Relaxed structures: Lu2S3

In Lu2S3, every Lu atom was replaced by Ga or La. Each began in the structure of Lu2S3, and the atoms and the lattice relaxed within its symmetry.

Lu2S3 (R-3), relaxed in r2SCAN+D3(BJ)-ATM+SOC (our DFT code):
{"group": "R-3", "cell": {"a": 6.665, "c": 18.831}, "sites": [["Lu", "3a", 0, 0, 0], ["Lu", "3b", 0, 0, 0.5], ["Lu", "6c", 0, 0, 0.1849], ["S", "18f", 0.0148, 0.3182, 0.0891]]}

Lu2S3 (R-3), relaxed in MS-B86bl (VASP):
{"group": "R-3", "cell": {"a": 6.723, "c": 19.056}, "sites": [["Lu", "3a", 0, 0, 0], ["Lu", "3b", 0, 0, 0.5], ["Lu", "6c", 0, 0, 0.1847], ["S", "18f", 0.0152, 0.6991, 0.0901]]}

Lu2S3 (R-3), relaxed in HSE06 (our DFT code):
{"group": "R-3", "cell": {"a": 6.73, "c": 19.045}, "sites": [["Lu", "3a", 0, 0, 0], ["Lu", "3b", 0, 0, 0.5], ["Lu", "6c", 0, 0, 0.1856], ["S", "18f", 0.0157, 0.3155, 0.0903]]}

Lu2S3 (R-3), relaxed in WC (SIESTA):
{"group": "R-3", "cell": {"a": 6.637, "c": 18.822}, "sites": [["Lu", "3a", 0, 0, 0], ["Lu", "3b", 0, 0, 0.5], ["Lu", "6c", 0, 0, 0.1847], ["S", "18f", 0.0147, 0.3639, 0.7557]]}

Ga2S3 (R-3), relaxed in PBEsol (our DFT code):
{"group": "R-3", "cell": {"a": 6.084, "c": 17.323}, "sites": [["Ga", "3a", 0, 0, 0], ["Ga", "3b", 0, 0, 0.5], ["Ga", "6c", 0, 0, 0.1812], ["S", "18f", 0.0113, 0.3574, 0.7551]]}

Ga2S3 (R-3), relaxed in r2SCAN+D3(BJ)-ATM+SOC (our DFT code):
{"group": "R-3", "cell": {"a": 6.089, "c": 17.269}, "sites": [["Ga", "3a", 0, 0, 0], ["Ga", "3b", 0, 0, 0.5], ["Ga", "6c", 0, 0, 0.1824], ["S", "18f", 0.0108, 0.6545, 0.7548]]}

Ga2S3 (R-3), relaxed in MS-B86bl (VASP):
{"group": "R-3", "cell": {"a": 6.153, "c": 17.531}, "sites": [["Ga", "3a", 0, 0, 0], ["Ga", "3b", 0, 0, 0.5], ["Ga", "6c", 0, 0, 0.1814], ["S", "18f", 0.0124, 0.6924, 0.0894]]}

Ga2S3 (R-3), relaxed in HSE06 (our DFT code):
{"group": "R-3", "cell": {"a": 6.108, "c": 17.393}, "sites": [["Ga", "3a", 0, 0, 0], ["Ga", "3b", 0, 0, 0.5], ["Ga", "6c", 0, 0, 0.1824], ["S", "18f", 0.0124, 0.6921, 0.0892]]}

Ga2S3 (R-3), relaxed in WC (SIESTA):
{"group": "R-3", "cell": {"a": 6.132, "c": 17.442}, "sites": [["Ga", "3a", 0, 0, 0], ["Ga", "3b", 0, 0, 0.5], ["Ga", "6c", 0, 0, 0.1801], ["S", "18f", 0.0098, 0.3555, 0.7546]]}

La2S3 (R-3), relaxed in r2SCAN (our DFT code):
{"group": "R-3", "cell": {"a": 7.372, "c": 20.159}, "sites": [["La", "3a", 0, 0, 0], ["La", "3b", 0, 0, 0.5], ["La", "6c", 0, 0, 0.1955], ["S", "18f", 0.0212, 0.7155, 0.0946]]}

La2S3 (R-3), relaxed in PBEsol (our DFT code):
{"group": "R-3", "cell": {"a": 7.289, "c": 19.876}, "sites": [["La", "3a", 0, 0, 0], ["La", "3b", 0, 0, 0.5], ["La", "6c", 0, 0, 0.1962], ["S", "18f", 0.0221, 0.7179, 0.0952]]}

La2S3 (R-3), relaxed in r2SCAN+D3(BJ)-ATM+SOC (our DFT code):
{"group": "R-3", "cell": {"a": 7.35, "c": 20.008}, "sites": [["La", "3a", 0, 0, 0], ["La", "3b", 0, 0, 0.5], ["La", "6c", 0, 0, 0.1961], ["S", "18f", 0.0214, 0.3065, 0.0942]]}

La2S3 (R-3), relaxed in HSE06 (our DFT code):
{"group": "R-3", "cell": {"a": 7.349, "c": 20.188}, "sites": [["La", "3a", 0, 0, 0], ["La", "3b", 0, 0, 0.5], ["La", "6c", 0, 0, 0.195], ["S", "18f", 0.0211, 0.305, 0.0948]]}

La2S3 (R-3), relaxed in WC (SIESTA):
{"group": "R-3", "cell": {"a": 7.319, "c": 20.0}, "sites": [["La", "3a", 0, 0, 0], ["La", "3b", 0, 0, 0.5], ["La", "6c", 0, 0, 0.1967], ["S", "18f", 0.0231, 0.7189, 0.0952]]}

La2S3 (R-3), held on the lattice of Lu2S3, relaxed in r2SCAN (our DFT code):
{"group": "R-3", "cell": {"a": 6.697, "c": 18.945}, "sites": [["La", "3a", 0, 0, 0], ["La", "3b", 0, 0, 0.5], ["La", "6c", 0, 0, 0.1925], ["S", "18f", 0.0022, 0.6413, 0.75]]}

La2S3 (R-3), held on the lattice of Lu2S3, relaxed in PBEsol (our DFT code):
{"group": "R-3", "cell": {"a": 6.631, "c": 18.801}, "sites": [["La", "3a", 0, 0, 0], ["La", "3b", 0, 0, 0.5], ["La", "6c", 0, 0, 0.1924], ["S", "18f", 0.0028, 0.6402, 0.7502]]}

La2S3 (R-3), held on the lattice of Lu2S3, relaxed in r2SCAN+D3(BJ)-ATM+SOC (our DFT code):
{"group": "R-3", "cell": {"a": 6.665, "c": 18.831}, "sites": [["La", "3a", 0, 0, 0], ["La", "3b", 0, 0, 0.5], ["La", "6c", 0, 0, 0.1907], ["S", "18f", 0.0016, 0.6445, 0.2515]]}

La2S3 (R-3), held on the lattice of Lu2S3, relaxed in MS-B86bl (VASP):
{"group": "R-3", "cell": {"a": 6.72, "c": 19.066}, "sites": [["La", "3a", 0, 0, 0], ["La", "3b", 0, 0, 0.5], ["La", "6c", 0, 0, 0.1944], ["S", "18f", 0.0072, 0.3675, 0.7521]]}

La2S3 (R-3), held on the lattice of Lu2S3, relaxed in HSE06 (our DFT code):
{"group": "R-3", "cell": {"a": 6.73, "c": 19.045}, "sites": [["La", "3a", 0, 0, 0], ["La", "3b", 0, 0, 0.5], ["La", "6c", 0, 0, 0.1949], ["S", "18f", 0.0086, 0.3693, 0.7527]]}

La2S3 (R-3), held on the lattice of Lu2S3, relaxed in WC (SIESTA):
{"group": "R-3", "cell": {"a": 6.637, "c": 18.821}, "sites": [["La", "3a", 0, 0, 0], ["La", "3b", 0, 0, 0.5], ["La", "6c", 0, 0, 0.1908], ["S", "18f", 0.0029, 0.3588, 0.2519]]}
